Relaxed structures: NbMoN2

Films of NbMoN2 with (11-20) faces were cut to different thicknesses. Each has the bulk's composition, and bare surfaces. The in-plane lattice was held at the bulk's, and all atoms relaxed.

The (11-20) surface of NbMoN2 (P-6m2), 4.3 Å film, relaxed in PBEsol:
12
Lattice="5.6715 0 0 0 5.0088 0 0 0 15.8907" pbc="T T F"
N 1.406 0.768 6.607
N 4.265 0.768 6.607
Nb 2.836 4.267 6.57
Mo 0 4.309 6.749
Nb 2.836 1.601 7.945
Mo 0 1.691 7.945
N 1.495 3.269 7.945
N 4.176 3.269 7.945
Mo 0 4.309 9.141
N 1.406 0.768 9.284
N 4.265 0.768 9.284
Nb 2.836 4.267 9.321

The (11-20) surface of NbMoN2 (P-6m2), 5.8 Å film, relaxed in PBEsol:
16
Lattice="5.6715 0 0 0 5.0088 0 0 0 17.336" pbc="T T F"
N 1.392 0.734 6.617
N 4.279 0.734 6.617
Nb 2.836 4.268 6.562
Mo 0 4.296 6.712
Mo 0 1.684 7.895
Nb 2.836 1.659 7.902
N 1.407 3.33 7.937
N 4.264 3.33 7.937
N 1.407 0.825 9.399
N 4.264 0.825 9.399
Mo 0 4.189 9.441
Nb 2.836 4.163 9.434
Mo 0 1.791 10.624
N 1.392 3.239 10.719
N 4.279 3.239 10.719
Nb 2.836 1.764 10.774

The (11-20) surface of NbMoN2 (P-6m2), 7.2 Å film, relaxed in PBEsol:
20
Lattice="5.6715 0 0 0 5.0088 0 0 0 18.7813" pbc="T T F"
Nb 2.836 4.266 6.546
N 1.384 0.737 6.622
N 4.287 0.737 6.622
Mo 0 4.3 6.685
Mo 0 1.683 7.931
Nb 2.836 1.655 7.889
N 1.392 3.325 7.945
N 4.279 3.325 7.945
N 1.389 0.849 9.391
N 4.283 0.849 9.391
Mo 0 4.161 9.391
Nb 2.836 4.174 9.391
N 1.392 3.325 10.836
N 4.279 3.325 10.836
Mo 0 1.683 10.85
Nb 2.836 1.655 10.892
Mo 0 4.3 12.096
N 1.384 0.737 12.16
N 4.287 0.737 12.16
Nb 2.836 4.266 12.236

The (11-20) surface of NbMoN2 (P-6m2), 8.7 Å film, relaxed in PBEsol:
24
Lattice="5.6715 0 0 0 5.0088 0 0 0 20.2266" pbc="T T F"
Nb 2.836 4.268 6.546
N 1.384 0.735 6.615
N 4.287 0.735 6.615
Mo 0 4.297 6.703
Mo 0 1.682 7.921
Nb 2.836 1.657 7.881
N 1.394 3.321 7.95
N 4.277 3.321 7.95
N 1.387 0.843 9.396
N 4.285 0.843 9.396
Mo 0 4.173 9.423
Nb 2.836 4.177 9.387
Mo 0 1.669 10.804
Nb 2.836 1.673 10.84
N 1.387 3.348 10.831
N 4.285 3.348 10.831
N 1.394 0.817 12.277
N 4.277 0.817 12.277
Mo 0 4.186 12.306
Nb 2.836 4.162 12.346
Mo 0 1.793 13.524
N 1.384 3.239 13.611
N 4.287 3.239 13.611
Nb 2.836 1.764 13.681
